Relaxed structures from a DFT study of H on Si's site in MoSi2 (P6222)

They can include metastable forms and reference structures, such as a clean host or a free molecule. Learned potentials proposed many of the starting structures, and made any amorphous part.

A periodic cell (HMo24Si47, charge -2, net moment 1 μB), relaxed in DD-RSH-CAM:
72
Lattice="0 -7.9397 -6.5772 0 -7.9397 6.5772 -9.1679 0 -6.5772" pbc="T T T"
Si -8.036 -8.567 -10.989
Mo -8.013 -9.931 -8.78
Si -5.71 -8.6 -8.757
Si -8.054 -7.316 -8.762
Mo -5.721 -5.965 -8.762
Si -7.993 -4.631 -8.76
Si -6.986 -13.315 -6.573
Mo -9.161 -11.896 -6.584
Si -6.866 -10.628 -6.568
Si -4.576 -9.255 -6.563
Mo -6.88 -7.952 -6.564
Mo -2.36 -7.982 -6.565
Si -9.162 -6.639 -6.571
Si -4.574 -6.647 -6.575
Si -6.886 -5.291 -6.568
Mo -4.581 -3.983 -6.571
Si -6.87 -2.675 -6.573
Si -1.042 -7.257 -4.557
Si -5.718 -15.237 -4.372
Si -5.759 -12.575 -4.395
Si -8.014 -11.274 -4.382
Si -3.423 -11.268 -4.384
Mo -1.138 -9.959 -4.392
Mo -5.734 -9.931 -4.373
Si -3.433 -8.594 -4.369
Si -5.718 -7.3 -4.376
Mo -8.014 -5.974 -4.367
Mo -3.454 -5.96 -4.386
Si -1.133 -4.668 -4.392
Si -5.737 -4.626 -4.377
Si -8.013 -3.318 -4.396
Si -3.411 -3.336 -4.385
Mo -5.716 -2.002 -4.374
Mo -8.007 -13.896 -4.312
Si -8.033 -8.578 -4.333
Si -3.463 -15.241 -2.193
Mo -1.145 -13.894 -2.204
Si -3.403 -12.569 -2.172
Si -5.755 -11.274 -2.189
Si -1.168 -11.261 -2.192
Mo -8.034 -9.955 -2.187
Mo -3.435 -9.934 -2.194
Si -5.717 -8.59 -2.191
Si -1.126 -8.574 -2.245
Si -3.456 -7.296 -2.192
Mo -5.724 -5.961 -2.189
Mo -1.159 -5.972 -2.191
Si -7.985 -4.607 -2.205
Si -3.417 -4.637 -2.189
Si -5.752 -3.329 -2.183
Si -1.163 -3.336 -2.189
Mo -3.444 -2.011 -2.196
Si -8.116 -7.29 -2.035
H -0.191 -13.654 -0.611
Si -2.237 -13.292 0.022
Si -2.284 -10.631 0.001
Si -4.595 -9.253 -0.003
Si -0.01 -9.249 -0.007
Mo -6.808 -7.985 0.001
Mo -2.285 -7.952 0.007
Si -4.576 -6.644 0.01
Si -2.295 -5.287 0.003
Mo -4.59 -3.987 0.011
Mo 0.001 -4 0.011
Si -2.274 -2.68 -0.003
Si -0.007 -1.155 0.01
Mo -1.147 -9.941 2.193
Si -3.448 -8.609 2.194
Si -1.125 -7.31 2.203
Mo -3.437 -5.964 2.195
Si -1.163 -4.637 2.206
Si -1.121 -8.589 4.423
